Relaxed structures: AgGaSe2

In AgGaSe2, one Ag atom in 8 was replaced by Zr, Hf or Ir. All runs used one cell of 32 atoms, in which the atoms and the lattice relaxed.

Zr substituting for Ag in AgGaSe2 (I-42d), 1 in 8, spin-polarized, relaxed in r2SCAN:
{"group": "I-4", "cell": {"a": 8.509, "c": 22.482}, "sites": [["Ag", "2a", 0, 0, 0], ["Ag", "2b", 0, 0, 0.5], ["Ag", "2c", 0, 0.5, 0.25], ["Ag", "8g", 0.247, 0.2492, 0.6265], ["Ga", "4e", 0, 0, 0.2528], ["Ga", "4f", 0, 0.5, 0.0004], ["Ga", "8g", 0.2454, 0.2505, 0.3786], ["Se", "8g", 0.0106, 0.7348, 0.0623], ["Se", "8g", 0.0136, 0.7345, 0.5615], ["Se", "8g", 0.0178, 0.2368, 0.3132], ["Se", "8g", 0.0192, 0.2366, 0.813], ["Zr", "2d", 0, 0.5, 0.75]]}

Zr substituting for Ag in AgGaSe2 (I-42d), 1 in 8, spin-polarized, relaxed in PBEsol:
{"group": "I-4", "cell": {"a": 8.381, "c": 22.632}, "sites": [["Ag", "2a", 0, 0, 0], ["Ag", "2b", 0, 0, 0.5], ["Ag", "2c", 0, 0.5, 0.25], ["Ag", "8g", 0.2448, 0.2473, 0.6268], ["Ga", "4e", 0, 0, 0.2519], ["Ga", "4f", 0, 0.5, 0.001], ["Ga", "8g", 0.2449, 0.2501, 0.3791], ["Se", "8g", 0.0055, 0.7389, 0.0627], ["Se", "8g", 0.0099, 0.7378, 0.561], ["Se", "8g", 0.0155, 0.2436, 0.8135], ["Se", "8g", 0.0162, 0.2402, 0.313], ["Zr", "2d", 0, 0.5, 0.75]]}

Zr substituting for Ag in AgGaSe2 (I-42d), 1 in 8, spin-polarized, relaxed in HSE06 (doubtful):
{"group": "I-4", "cell": {"a": 8.533, "c": 22.578}, "sites": [["Ag", "2a", 0, 0, 0], ["Ag", "2b", 0, 0, 0.5], ["Ag", "2c", 0, 0.5, 0.25], ["Ag", "8g", 0.2477, 0.2491, 0.6261], ["Ga", "4e", 0, 0, 0.2528], ["Ga", "4f", 0, 0.5, 0.0004], ["Ga", "8g", 0.2455, 0.25, 0.3782], ["Se", "8g", 0.0125, 0.7342, 0.0624], ["Se", "8g", 0.0143, 0.7337, 0.5617], ["Se", "8g", 0.0182, 0.236, 0.3132], ["Se", "8g", 0.0197, 0.2359, 0.8129], ["Zr", "2d", 0, 0.5, 0.75]]}

Hf substituting for Ag in AgGaSe2 (I-42d), 1 in 8, relaxed in r2SCAN:
{"group": "I-4", "cell": {"a": 8.547, "c": 22.415}, "sites": [["Ag", "2a", 0, 0, 0], ["Ag", "2b", 0, 0, 0.5], ["Ag", "2c", 0, 0.5, 0.25], ["Ag", "8g", 0.237, 0.7541, 0.3729], ["Ga", "4e", 0, 0, 0.2461], ["Ga", "4f", 0, 0.5, 0.0032], ["Ga", "8g", 0.2424, 0.2425, 0.3805], ["Hf", "2d", 0, 0.5, 0.75], ["Se", "8g", 0.0097, 0.7336, 0.5588], ["Se", "8g", 0.0122, 0.7378, 0.0636], ["Se", "8g", 0.0178, 0.2607, 0.8162], ["Se", "8g", 0.0258, 0.2353, 0.3125]]}

Hf substituting for Ag in AgGaSe2 (I-42d), 1 in 8, relaxed in PBEsol:
{"group": "I-4", "cell": {"a": 8.406, "c": 22.586}, "sites": [["Ag", "2a", 0, 0, 0], ["Ag", "2b", 0, 0, 0.5], ["Ag", "2c", 0, 0.5, 0.25], ["Ag", "8g", 0.2399, 0.7559, 0.3717], ["Ga", "4e", 0, 0, 0.2479], ["Ga", "4f", 0, 0.5, 0.0027], ["Ga", "8g", 0.242, 0.2452, 0.3809], ["Hf", "2d", 0, 0.5, 0.75], ["Se", "8g", 0.0052, 0.7406, 0.0636], ["Se", "8g", 0.006, 0.737, 0.5596], ["Se", "8g", 0.0161, 0.2571, 0.8155], ["Se", "8g", 0.0223, 0.239, 0.3122]]}

Hf substituting for Ag in AgGaSe2 (I-42d), 1 in 8, relaxed in HSE06:
{"group": "I-4", "cell": {"a": 8.55, "c": 22.706}, "sites": [["Ag", "2a", 0, 0, 0], ["Ag", "2b", 0, 0, 0.5], ["Ag", "2c", 0, 0.5, 0.25], ["Ag", "8g", 0.2356, 0.7544, 0.3738], ["Ga", "4e", 0, 0, 0.2458], ["Ga", "4f", 0, 0.5, 0.0032], ["Ga", "8g", 0.2415, 0.2421, 0.3807], ["Hf", "2d", 0, 0.5, 0.75], ["Se", "8g", 0.011, 0.7333, 0.5584], ["Se", "8g", 0.0137, 0.7373, 0.0632], ["Se", "8g", 0.0184, 0.2648, 0.8174], ["Se", "8g", 0.0266, 0.2356, 0.3133]]}

Ir substituting for Ag in AgGaSe2 (I-42d), 1 in 8, spin-polarized, relaxed in r2SCAN:
{"group": "I-4", "cell": {"a": 8.494, "c": 21.841}, "sites": [["Ag", "2a", 0, 0, 0], ["Ag", "2b", 0, 0, 0.5], ["Ag", "2c", 0, 0.5, 0.25], ["Ag", "8g", 0.2419, 0.7477, 0.874], ["Ga", "4e", 0, 0, 0.2521], ["Ga", "4f", 0, 0.5, 0.0028], ["Ga", "8g", 0.2459, 0.2537, 0.8734], ["Ir", "2d", 0, 0.5, 0.75], ["Se", "8g", 0.0145, 0.2494, 0.805], ["Se", "8g", 0.0152, 0.2349, 0.3139], ["Se", "8g", 0.0155, 0.7321, 0.5615], ["Se", "8g", 0.0158, 0.7378, 0.065]]}

Ir substituting for Ag in AgGaSe2 (I-42d), 1 in 8, spin-polarized, relaxed in PBEsol:
{"group": "I-4", "cell": {"a": 8.373, "c": 22.013}, "sites": [["Ag", "2a", 0, 0, 0], ["Ag", "2b", 0, 0, 0.5], ["Ag", "2c", 0, 0.5, 0.25], ["Ag", "8g", 0.2433, 0.7476, 0.8741], ["Ga", "4e", 0, 0, 0.2519], ["Ga", "4f", 0, 0.5, 0.0026], ["Ga", "8g", 0.2456, 0.2533, 0.8735], ["Ir", "2d", 0, 0.5, 0.75], ["Se", "8g", 0.0097, 0.2519, 0.8055], ["Se", "8g", 0.0121, 0.7412, 0.0648], ["Se", "8g", 0.0122, 0.2384, 0.3137], ["Se", "8g", 0.0122, 0.7356, 0.5617]]}

Ir substituting for Ag in AgGaSe2 (I-42d), 1 in 8, spin-polarized, relaxed in r2SCAN+rVV10:
{"group": "I-4", "cell": {"a": 8.459, "c": 21.656}, "sites": [["Ag", "2a", 0, 0, 0], ["Ag", "2b", 0, 0, 0.5], ["Ag", "2c", 0, 0.5, 0.25], ["Ag", "8g", 0.2417, 0.7472, 0.874], ["Ga", "4e", 0, 0, 0.252], ["Ga", "4f", 0, 0.5, 0.0029], ["Ga", "8g", 0.2458, 0.2534, 0.8734], ["Ir", "2d", 0, 0.5, 0.75], ["Se", "8g", 0.014, 0.2491, 0.8052], ["Se", "8g", 0.0146, 0.2354, 0.314], ["Se", "8g", 0.0151, 0.7382, 0.065], ["Se", "8g", 0.0154, 0.7325, 0.5614]]}
